Relaxed structures: CoNiSi4

In CoNiSi4, one Si atom in 16 (4-fold site) was replaced by Ge or In. All runs used one cell of 24 atoms, in which the atoms and the lattice relaxed.

In substituting for Si (4-fold site) in CoNiSi4 (R-3m), 1 in 16, relaxed in PBEsol (VASP):
{"group": "R3m", "cell": {"a": 7.618, "c": 18.709}, "sites": [["Co", "3a", 0, 0, 0.0062], ["Co", "9b", 0.1671, 0.3342, 0.3331], ["In", "3a", 0, 0, 0.8756], ["Ni", "3a", 0, 0, 0.5002], ["Ni", "9b", 0.1745, 0.349, 0.8313], ["Si", "3a", 0, 0, 0.1234], ["Si", "3a", 0, 0, 0.3731], ["Si", "3a", 0, 0, 0.6269], ["Si", "9b", 0.0002, 0.5001, 0.3733], ["Si", "9b", 0.0003, 0.5001, 0.877], ["Si", "9b", 0.0048, 0.5024, 0.1219], ["Si", "9b", 0.1686, 0.3372, 0.9617]]}
